Relaxed structures: Ta5Mo

In Ta5Mo, one Mo atom in 6 was replaced by V, Mn or W. All runs used one cell of 36 atoms, in which the atoms and the lattice relaxed.

Ta5Mo (P-3m1), relaxed in HSE06:
{"group": "P-3m1", "cell": {"a": 4.625, "c": 5.71}, "sites": [["Mo", "1b", 0, 0, 0.5], ["Ta", "1a", 0, 0, 0], ["Ta", "2d", "1/3", "2/3", 0.15], ["Ta", "2d", "1/3", "2/3", 0.6518]]}

V substituting for Mo in Ta5Mo (P-3m1), 1 in 6, relaxed in r2SCAN:
{"group": "P-31m", "cell": {"a": 8.017, "c": 11.353}, "sites": [["Mo", "1a", 0, 0, 0], ["Mo", "2c", "1/3", "2/3", 0], ["Mo", "2d", "1/3", "2/3", 0.5], ["Ta", "2e", 0, 0, 0.2501], ["Ta", "4h", "1/3", "2/3", 0.2502], ["Ta", "6k", 0, 0.3302, 0.6712], ["Ta", "6k", 0, 0.3335, 0.9221], ["Ta", "6k", 0, 0.3336, 0.1727], ["Ta", "6k", 0, 0.3337, 0.4225], ["V", "1b", 0, 0, 0.5]]}

V substituting for Mo in Ta5Mo (P-3m1), 1 in 6, relaxed in PBEsol:
{"group": "P-31m", "cell": {"a": 7.963, "c": 11.254}, "sites": [["Mo", "1a", 0, 0, 0], ["Mo", "2c", "1/3", "2/3", 0], ["Mo", "2d", "1/3", "2/3", 0.5], ["Ta", "2e", 0, 0, 0.2503], ["Ta", "4h", "1/3", "2/3", 0.2502], ["Ta", "6k", 0, 0.3305, 0.6696], ["Ta", "6k", 0, 0.3334, 0.9211], ["Ta", "6k", 0, 0.3334, 0.4215], ["Ta", "6k", 0, 0.3336, 0.1711], ["V", "1b", 0, 0, 0.5]]}

V substituting for Mo in Ta5Mo (P-3m1), 1 in 6, relaxed in HSE06:
{"group": "P-31m", "cell": {"a": 8.001, "c": 11.423}, "sites": [["Mo", "1b", 0, 0, 0.5], ["Mo", "2c", "1/3", "2/3", 0], ["Mo", "2d", "1/3", "2/3", 0.5], ["Ta", "2e", 0, 0, 0.2491], ["Ta", "4h", "1/3", "2/3", 0.2502], ["Ta", "6k", 0, 0.3303, 0.8262], ["Ta", "6k", 0, 0.3333, 0.5762], ["Ta", "6k", 0, 0.3335, 0.0756], ["Ta", "6k", 0, 0.3336, 0.325], ["V", "1a", 0, 0, 0]]}

Mn substituting for Mo in Ta5Mo (P-3m1), 1 in 6, relaxed in r2SCAN:
{"group": "P-31m", "cell": {"a": 8.007, "c": 11.328}, "sites": [["Mn", "1b", 0, 0, 0.5], ["Mo", "1a", 0, 0, 0], ["Mo", "2c", "1/3", "2/3", 0], ["Mo", "2d", "1/3", "2/3", 0.5], ["Ta", "2e", 0, 0, 0.2544], ["Ta", "4h", "1/3", "2/3", 0.2512], ["Ta", "6k", 0, 0.3285, 0.4238], ["Ta", "6k", 0, 0.3324, 0.1732], ["Ta", "6k", 0, 0.3328, 0.9219], ["Ta", "6k", 0, 0.334, 0.672]]}

Mn substituting for Mo in Ta5Mo (P-3m1), 1 in 6, relaxed in PBEsol:
{"group": "P-31m", "cell": {"a": 7.951, "c": 11.235}, "sites": [["Mn", "1a", 0, 0, 0], ["Mo", "1b", 0, 0, 0.5], ["Mo", "2c", "1/3", "2/3", 0], ["Mo", "2d", "1/3", "2/3", 0.5], ["Ta", "2e", 0, 0, 0.246], ["Ta", "4h", "1/3", "2/3", 0.2488], ["Ta", "6k", 0, 0.329, 0.0774], ["Ta", "6k", 0, 0.3325, 0.3287], ["Ta", "6k", 0, 0.3329, 0.5793], ["Ta", "6k", 0, 0.3334, 0.83]]}

Mn substituting for Mo in Ta5Mo (P-3m1), 1 in 6, relaxed in HSE06:
{"group": "P-31m", "cell": {"a": 7.996, "c": 11.381}, "sites": [["Mn", "1a", 0, 0, 0], ["Mo", "1b", 0, 0, 0.5], ["Mo", "2c", "1/3", "2/3", 0], ["Mo", "2d", "1/3", "2/3", 0.5], ["Ta", "2e", 0, 0, 0.2453], ["Ta", "4h", "1/3", "2/3", 0.2489], ["Ta", "6k", 0, 0.3282, 0.9256], ["Ta", "6k", 0, 0.3322, 0.6753], ["Ta", "6k", 0, 0.3329, 0.4235], ["Ta", "6k", 0, 0.3349, 0.1745]]}

W substituting for Mo in Ta5Mo (P-3m1), 1 in 6, relaxed in r2SCAN:
{"group": "P-31m", "cell": {"a": 8.025, "c": 11.364}, "sites": [["Mo", "1b", 0, 0, 0.5], ["Mo", "2c", "1/3", "2/3", 0], ["Mo", "2d", "1/3", "2/3", 0.5], ["Ta", "2e", 0, 0, 0.2503], ["Ta", "4h", "1/3", "2/3", 0.25], ["Ta", "6k", 0, 0.3321, 0.8277], ["Ta", "6k", 0, 0.3334, 0.5776], ["Ta", "6k", 0, 0.3336, 0.3275], ["Ta", "6k", 0, 0.334, 0.0779], ["W", "1a", 0, 0, 0]]}

W substituting for Mo in Ta5Mo (P-3m1), 1 in 6, relaxed in PBEsol:
{"group": "P-31m", "cell": {"a": 7.971, "c": 11.267}, "sites": [["Mo", "1b", 0, 0, 0.5], ["Mo", "2c", "1/3", "2/3", 0], ["Mo", "2d", "1/3", "2/3", 0.5], ["Ta", "2e", 0, 0, 0.2505], ["Ta", "4h", "1/3", "2/3", 0.25], ["Ta", "6k", 0, 0.3322, 0.8294], ["Ta", "6k", 0, 0.3334, 0.5787], ["Ta", "6k", 0, 0.3336, 0.3292], ["Ta", "6k", 0, 0.334, 0.079], ["W", "1a", 0, 0, 0]]}

W substituting for Mo in Ta5Mo (P-3m1), 1 in 6, relaxed in HSE06:
{"group": "P-31m", "cell": {"a": 8.014, "c": 11.414}, "sites": [["Mo", "1a", 0, 0, 0], ["Mo", "2c", "1/3", "2/3", 0], ["Mo", "2d", "1/3", "2/3", 0.5], ["Ta", "2e", 0, 0, 0.2496], ["Ta", "4h", "1/3", "2/3", 0.2498], ["Ta", "6k", 0, 0.3319, 0.6745], ["Ta", "6k", 0, 0.3333, 0.924], ["Ta", "6k", 0, 0.3337, 0.1748], ["Ta", "6k", 0, 0.3345, 0.4237], ["W", "1b", 0, 0, 0.5]]}
